Relaxed structures: Cd2Hg2Se3Te

In Cd2Hg2Se3Te, one Hg atom in 8 (next to 2 Se and 2 Te) was replaced by Ga, Ag or Bi. All runs used one cell of 32 atoms, in which the atoms and the lattice relaxed.

Cd2Hg2Se3Te (P1), relaxed in r2SCAN:
32
Lattice="5.9973 -2.2149 7.5455 7.3333 6.6403 -0.0042 -8.6717 2.2147 7.5533" pbc="T T T"
Te 0.705 2.213 1.417
Cd 3.503 2.214 1.922
Se 3.994 4.428 3.348
Hg -0.697 2.213 3.837
Hg 6.637 4.426 3.833
Se -0.001 0 5.186
Se 7.333 2.213 5.182
Se -0.002 4.427 5.185
Cd 2.627 0 5.662
Cd -4.707 2.215 5.666
Cd 2.627 4.427 5.662
Se 3.27 2.214 7.033
Se -4.065 4.429 7.037
Se 10.604 4.427 7.029
Se 3.269 6.641 7.033
Hg 5.914 2.211 7.44
Hg -1.42 4.426 7.444
Hg 5.914 6.639 7.44
Te -0.632 2.213 8.966
Te 6.702 4.426 8.962
Te -0.632 6.641 8.966
Cd 2.166 2.214 9.472
Cd 9.5 4.426 9.468
Cd 2.165 6.641 9.472
Se 2.658 0 10.897
Se -4.677 2.215 10.901
Se 2.657 4.428 10.897
Hg -2.034 2.213 11.387
Hg 5.3 4.426 11.383
Se -1.338 0 12.735
Cd 1.289 4.427 13.212
Hg 4.577 6.639 14.989

Cd2Hg2Se3Te (P1), relaxed in PBEsol:
32
Lattice="5.9507 -2.1929 7.495 7.2715 6.5707 -0.0015 -8.5973 2.1932 7.4975" pbc="T T T"
Te 0.7 2.191 1.412
Cd 3.468 2.19 1.905
Se 3.963 4.381 3.324
Hg -0.695 2.19 3.815
Hg 6.578 4.379 3.813
Se 0.002 0 5.152
Se 7.275 2.189 5.15
Se 0.001 4.382 5.151
Cd 2.61 -0.001 5.621
Cd -4.664 2.192 5.622
Cd 2.609 4.381 5.621
Se 3.249 2.191 6.986
Se -4.025 4.384 6.987
Se 10.522 4.379 6.985
Se 3.248 6.572 6.986
Hg 5.869 2.188 7.389
Hg -1.405 4.381 7.39
Hg 5.868 6.57 7.388
Te -0.624 2.191 8.908
Te 6.649 4.38 8.907
Te -0.625 6.573 8.908
Cd 2.145 2.19 9.401
Cd 9.418 4.379 9.4
Cd 2.144 6.572 9.401
Se 2.641 -0.001 10.82
Se -4.633 2.192 10.821
Se 2.639 4.381 10.82
Hg -2.018 2.19 11.311
Hg 5.254 4.379 11.309
Se -1.321 0 12.648
Cd 1.285 4.381 13.117
Hg 4.545 6.57 14.885

Cd2Hg2Se3Te (P1), relaxed in HSE06:
32
Lattice="5.9871 -2.2181 7.5344 7.3292 6.6556 -0.0092 -8.6707 2.2184 7.5533" pbc="T T T"
Te 0.695 2.218 1.416
Cd 3.49 2.219 1.911
Se 3.995 4.437 3.336
Hg -0.701 2.219 3.841
Hg 6.628 4.437 3.831
Se -0.012 0 5.181
Se 7.318 2.219 5.171
Se -0.011 4.437 5.181
Cd 2.623 0 5.653
Cd -4.706 2.219 5.663
Cd 2.623 4.437 5.653
Se 3.273 2.219 7.023
Se -4.056 4.437 7.032
Se 10.602 4.438 7.013
Se 3.273 6.656 7.023
Hg 5.915 2.218 7.441
Hg 5.915 6.655 7.441
Hg -1.414 4.437 7.45
Te -0.647 2.218 8.96
Te 6.682 4.437 8.95
Te -0.647 6.655 8.96
Cd 9.477 4.438 9.446
Cd 2.148 2.219 9.455
Cd 2.148 6.656 9.455
Se 2.653 0 10.879
Se -4.676 2.219 10.889
Se 2.653 4.437 10.879
Hg -2.043 2.219 11.385
Hg 5.287 4.437 11.375
Se -1.353 0 12.724
Cd 1.281 4.437 13.197
Hg 4.573 6.655 14.985

Ga substituting for Hg (next to 2 Se and 2 Te) in Cd2Hg2Se3Te (P1), 1 in 8, relaxed in r2SCAN:
32
Lattice="5.9773 -2.2287 7.5389 7.3196 6.6589 -0.0194 -8.6429 2.1897 7.5355" pbc="T T T"
Te 0.748 2.216 1.429
Cd 3.545 2.217 1.923
Se 3.942 4.443 3.346
Hg -0.72 2.164 3.831
Hg 6.584 4.337 3.88
Se 0.003 -0.054 5.141
Se 7.369 2.164 5.205
Se -0.123 4.421 5.318
Cd 2.621 -0.025 5.637
Cd -4.611 2.214 5.64
Cd 2.577 4.418 5.667
Se 3.266 2.201 6.989
Se 10.585 4.441 7.018
Se 3.254 6.645 6.991
Se -3.8 4.425 7.052
Ga -1.359 4.418 7.417
Hg 5.909 6.6 7.376
Hg 5.908 2.208 7.452
Te -0.697 2.305 8.836
Te -0.712 6.519 8.862
Te 6.658 4.439 8.983
Cd 2.13 2.239 9.398
Cd 9.456 4.427 9.442
Cd 2.115 6.596 9.402
Se 2.624 0.027 10.824
Se -4.69 2.154 10.834
Se 2.65 4.419 10.851
Hg -2.057 2.194 11.356
Hg 5.283 4.473 11.437
Se -1.264 0.036 12.733
Cd 1.355 4.412 13.189
Hg 4.586 6.639 14.947

Ga substituting for Hg (next to 2 Se and 2 Te) in Cd2Hg2Se3Te (P1), 1 in 8, relaxed in PBEsol:
32
Lattice="5.9313 -2.2151 7.4698 7.265 6.5867 -0.0301 -8.5854 2.1612 7.4691" pbc="T T T"
Te 0.738 2.192 1.419
Cd 3.509 2.185 1.895
Se 3.914 4.39 3.308
Hg -0.722 2.141 3.797
Hg 6.529 4.29 3.816
Se 0.001 -0.056 5.096
Se 7.305 2.144 5.15
Se -0.107 4.372 5.247
Cd 2.596 -0.034 5.584
Cd -4.592 2.184 5.591
Cd 2.561 4.36 5.61
Se 3.245 2.168 6.927
Se 10.506 4.384 6.947
Se 3.23 6.568 6.923
Se -3.799 4.374 6.986
Ga -1.354 4.364 7.344
Hg 5.859 6.532 7.299
Hg 5.864 2.173 7.379
Te -0.684 2.266 8.77
Te -0.698 6.458 8.786
Te 6.611 4.387 8.89
Cd 2.111 2.198 9.31
Cd 9.379 4.364 9.346
Cd 2.097 6.512 9.31
Se 2.603 0.011 10.732
Se -4.66 2.123 10.741
Se 2.626 4.358 10.752
Hg -2.051 2.161 11.248
Hg 5.234 4.401 11.315
Se -1.268 0.021 12.615
Cd 1.328 4.347 13.064
Hg 4.541 6.549 14.797

Ga substituting for Hg (next to 2 Se and 2 Te) in Cd2Hg2Se3Te (P1), 1 in 8, relaxed in HSE06:
32
Lattice="5.9845 -2.2183 7.5507 7.3091 6.6578 0.0047 -8.6372 2.2241 7.5476" pbc="T T T"
Te 0.727 2.212 1.434
Cd 3.524 2.216 1.945
Se 3.946 4.442 3.367
Hg -0.716 2.202 3.849
Hg 6.587 4.377 3.891
Se 0 -0.027 5.148
Se 7.354 2.188 5.213
Se -0.12 4.448 5.332
Cd 2.625 -0.012 5.656
Cd -4.621 2.227 5.653
Cd 2.592 4.434 5.701
Se 3.28 2.21 7.02
Se 3.265 6.662 7.032
Se -3.812 4.445 7.076
Se 10.592 4.443 7.055
Ga -1.367 4.445 7.433
Hg 5.919 6.639 7.418
Hg 5.925 2.223 7.472
Te -0.699 2.331 8.861
Te -0.715 6.545 8.887
Te 6.652 4.456 9.002
Cd 2.134 2.258 9.429
Cd 2.116 6.629 9.443
Cd 9.451 4.443 9.479
Se 2.639 0.04 10.851
Se -4.674 2.185 10.863
Se 2.654 4.441 10.887
Hg -2.045 2.248 11.389
Hg 5.283 4.509 11.453
Se -1.272 0.063 12.741
Cd 1.352 4.457 13.225
Hg 4.597 6.68 14.993

Ag substituting for Hg (next to 2 Se and 2 Te) in Cd2Hg2Se3Te (P1), 1 in 8, relaxed in r2SCAN:
32
Lattice="6.0378 -2.179 7.5888 7.3531 6.5439 0.0227 -8.6641 2.1789 7.5442" pbc="T T T"
Te 0.696 2.14 1.435
Cd 3.514 2.181 1.904
Se 4.037 4.36 3.364
Hg 6.691 4.393 3.825
Hg -0.68 2.243 3.873
Se 0.027 0.013 5.212
Se 7.354 2.194 5.223
Se 0.04 4.359 5.28
Cd 2.661 0.006 5.686
Cd -4.721 2.203 5.675
Cd 2.67 4.365 5.668
Se -4.059 4.363 7.044
Se 3.316 2.185 7.087
Se 10.665 4.355 7.093
Se 3.318 6.552 7.076
Ag -1.485 4.358 7.406
Hg -1.401 0.084 7.471
Hg 5.958 2.168 7.482
Te -0.592 2.296 8.97
Te 6.753 4.393 9.01
Te -0.586 6.426 8.963
Cd 2.19 2.179 9.52
Cd 9.558 4.369 9.524
Cd 2.2 6.544 9.512
Se -4.636 2.187 10.923
Se 2.713 -0.001 10.96
Se 2.726 4.362 10.959
Hg -1.98 2.17 11.379
Hg 5.37 4.289 11.447
Se -1.31 -0.017 12.761
Cd 1.317 4.339 13.252
Hg 4.641 6.458 15.051

Ag substituting for Hg (next to 2 Se and 2 Te) in Cd2Hg2Se3Te (P1), 1 in 8, relaxed in PBEsol:
32
Lattice="5.9726 -2.1628 7.526 7.2802 6.4966 0.0178 -8.5781 2.1577 7.4863" pbc="T T T"
Te 0.691 2.129 1.424
Cd 3.475 2.165 1.885
Se 3.995 4.326 3.336
Hg -0.673 2.217 3.843
Hg 6.623 4.352 3.802
Se 0.022 0.01 5.167
Se 7.281 2.173 5.18
Se 0.023 4.328 5.238
Cd 2.635 0.003 5.638
Cd -4.665 2.183 5.63
Cd 2.635 4.333 5.62
Se 3.275 2.169 7.028
Se -3.991 4.326 6.994
Se 10.559 4.323 7.032
Se 3.285 6.501 7.018
Ag -1.451 4.326 7.341
Hg -1.381 0.072 7.412
Hg 5.893 2.154 7.419
Te -0.601 2.284 8.889
Te 6.68 4.356 8.937
Te -0.595 6.368 8.886
Cd 2.15 2.161 9.439
Cd 9.454 4.334 9.441
Cd 2.161 6.493 9.428
Se -4.594 2.165 10.832
Se 2.681 -0.001 10.866
Se 2.692 4.328 10.864
Hg -1.965 2.149 11.291
Hg 5.31 4.269 11.354
Se -1.297 -0.016 12.661
Cd 1.309 4.3 13.146
Hg 4.6 6.414 14.929

Ag substituting for Hg (next to 2 Se and 2 Te) in Cd2Hg2Se3Te (P1), 1 in 8, relaxed in HSE06:
32
Lattice="6.0434 -2.1812 7.599 7.355 6.5451 0.0252 -8.6682 2.1842 7.552" pbc="T T T"
Te 0.692 2.15 1.438
Cd 3.513 2.182 1.905
Se 4.046 4.362 3.369
Hg 6.691 4.391 3.84
Hg -0.687 2.238 3.876
Se 0.023 0.015 5.218
Se 7.356 2.191 5.232
Se 0.039 4.362 5.262
Cd 2.667 0.004 5.693
Cd -4.718 2.205 5.683
Cd 2.668 4.369 5.674
Se 3.326 2.187 7.096
Se -4.059 4.364 7.055
Se 10.682 4.355 7.108
Se 3.331 6.553 7.09
Ag -1.469 4.365 7.413
Hg -1.392 0.077 7.478
Hg 5.962 2.176 7.489
Te -0.601 2.287 8.992
Te 6.751 4.391 9.027
Te -0.594 6.447 8.984
Cd 2.183 2.181 9.528
Cd 9.56 4.368 9.536
Cd 2.193 6.55 9.52
Se -4.632 2.191 10.934
Se 2.721 -0.001 10.969
Se 2.728 4.365 10.969
Hg -1.987 2.172 11.403
Hg 5.36 4.299 11.464
Se -1.311 -0.018 12.778
Cd 1.325 4.338 13.275
Hg 4.652 6.477 15.071

Bi substituting for Hg (next to 2 Se and 2 Te) in Cd2Hg2Se3Te (P1), 1 in 8, relaxed in r2SCAN:
32
Lattice="6.0721 -2.2117 7.5439 7.4735 6.6743 -0.0304 -8.8471 2.2067 7.6039" pbc="T T T"
Te 0.658 2.175 1.415
Cd 3.435 2.229 1.988
Se 4.081 4.471 3.305
Hg -0.771 2.165 3.825
Hg 6.703 4.458 3.88
Se 0.209 4.418 5.065
Se 0.013 0.003 5.201
Se 7.435 2.252 5.179
Cd 2.662 -0.005 5.677
Cd -4.884 2.202 5.689
Cd 2.829 4.45 5.68
Se 10.777 4.449 7.025
Se 3.351 2.213 7.05
Se -4.419 4.434 7.103
Se 3.355 6.696 7.051
Bi -1.455 4.441 7.344
Hg 6.023 6.694 7.396
Hg 6.024 2.219 7.464
Te 6.811 4.478 8.932
Te -0.591 6.694 9.045
Te -0.631 2.204 9.071
Cd 2.237 2.245 9.479
Cd 9.62 4.496 9.453
Cd 2.267 6.627 9.496
Se 2.64 0.028 10.945
Se -4.824 2.2 10.945
Se 2.69 4.428 10.956
Hg 5.372 4.446 11.34
Hg -2.199 2.246 11.528
Se -1.43 -0.025 12.745
Cd 1.214 4.469 13.235
Hg 4.59 6.651 14.945

Bi substituting for Hg (next to 2 Se and 2 Te) in Cd2Hg2Se3Te (P1), 1 in 8, relaxed in PBEsol:
32
Lattice="6.0152 -2.1913 7.4885 7.3981 6.6166 -0.0247 -8.7504 2.1854 7.5367" pbc="T T T"
Te 0.661 2.156 1.404
Cd 3.408 2.212 1.977
Se 4.039 4.433 3.284
Hg -0.755 2.149 3.799
Hg 6.635 4.41 3.851
Se 0.201 4.385 5.005
Se 7.365 2.228 5.149
Se 0.013 -0.003 5.155
Cd 2.637 -0.006 5.633
Cd -4.817 2.18 5.633
Cd 2.793 4.41 5.639
Se 3.323 2.191 6.995
Se -4.361 4.395 7.04
Se 10.675 4.412 6.979
Se 3.327 6.637 6.994
Bi -1.437 4.397 7.295
Hg 5.969 6.632 7.342
Hg 5.965 2.201 7.412
Te 6.744 4.437 8.872
Te -0.612 2.16 9.011
Te -0.579 6.649 8.987
Cd 2.219 2.223 9.404
Cd 9.522 4.454 9.382
Cd 2.244 6.573 9.415
Se 2.628 0.023 10.852
Se -4.763 2.179 10.853
Se 2.669 4.393 10.862
Hg 5.317 4.423 11.264
Hg -2.162 2.228 11.42
Se -1.402 -0.016 12.647
Cd 1.222 4.434 13.128
Hg 4.559 6.591 14.837

Bi substituting for Hg (next to 2 Se and 2 Te) in Cd2Hg2Se3Te (P1), 1 in 8, relaxed in HSE06:
32
Lattice="6.0954 -2.2174 7.5607 7.478 6.6569 -0.0212 -8.8574 2.217 7.6031" pbc="T T T"
Te 0.649 2.185 1.435
Cd 3.433 2.211 1.989
Se 4.093 4.45 3.322
Hg -0.781 2.161 3.845
Hg 6.706 4.434 3.882
Se 0.198 4.427 5.079
Se 0.017 -0.008 5.2
Se 7.446 2.234 5.192
Cd 2.674 -0.016 5.688
Cd -4.89 2.201 5.687
Cd 2.829 4.439 5.694
Se 3.374 2.202 7.064
Se -4.422 4.435 7.106
Se 10.808 4.424 7.051
Se 3.376 6.682 7.065
Bi -1.467 4.45 7.342
Hg 6.043 6.671 7.416
Hg 6.044 2.216 7.482
Te 6.821 4.466 8.967
Te -0.618 2.216 9.063
Te -0.594 6.685 9.051
Cd 2.254 2.233 9.492
Cd 9.638 4.466 9.477
Cd 2.269 6.615 9.505
Se 2.667 0.019 10.962
Se -4.806 2.2 10.956
Se 2.711 4.418 10.972
Hg 5.379 4.458 11.369
Hg -2.183 2.251 11.51
Se -1.425 -0.003 12.763
Cd 1.223 4.462 13.253
Hg 4.61 6.657 14.985
